Relaxed structures: Mn2ZnS3

A uniaxial stress strained Mn2ZnS3 along [001]. Positive strain is tensile. Indices refer to the conventional cell of the ordered crystal (Immm). On the cubic axes of the simpler crystal in which Mn and Zn aren't told apart, [001] is of the type <110>. The atoms and the rest of the lattice relaxed, so that the only stress is the imposed one.

Mn2ZnS3 (Immm), +1.5% uniaxial strain along [001], spin-polarized, not the ground state, relaxed in PBEsol:
{"group": "Immm", "cell": {"a": 3.488, "b": 4.962, "c": 10.831}, "sites": [["Mn", "4i", 0, 0, 0.3341], ["S", "2d", 0, 0.5, 0], ["S", "4j", 0, 0.5, 0.333], ["Zn", "2a", 0, 0, 0]]}

Mn2ZnS3 (Immm), +3% uniaxial strain along [001], spin-polarized, not the ground state, relaxed in PBEsol:
{"group": "Immm", "cell": {"a": 3.478, "b": 4.946, "c": 10.991}, "sites": [["Mn", "4i", 0, 0, 0.3336], ["S", "2d", 0, 0.5, 0], ["S", "4j", 0, 0.5, 0.3331], ["Zn", "2a", 0, 0, 0]]}

Mn2ZnS3 (Immm), +4.5% uniaxial strain along [001], spin-polarized, not the ground state, relaxed in PBEsol:
{"group": "Immm", "cell": {"a": 3.468, "b": 4.93, "c": 11.152}, "sites": [["Mn", "4i", 0, 0, 0.3332], ["S", "2d", 0, 0.5, 0], ["S", "4j", 0, 0.5, 0.333], ["Zn", "2a", 0, 0, 0]]}

Mn2ZnS3 (Immm), +4.5% uniaxial strain along [001], other dimensions held, spin-polarized, not the ground state, relaxed in PBEsol:
{"group": "C2/m", "cell": {"a": 6.084, "b": 11.152, "c": 3.501, "beta": 125.12}, "sites": [["Mn", "4g", 0, 0.3334, 0], ["S", "2d", 0, 0.5, 0.5], ["S", "4h", 0, 0.1666, 0.5], ["Zn", "2a", 0, 0, 0]]}
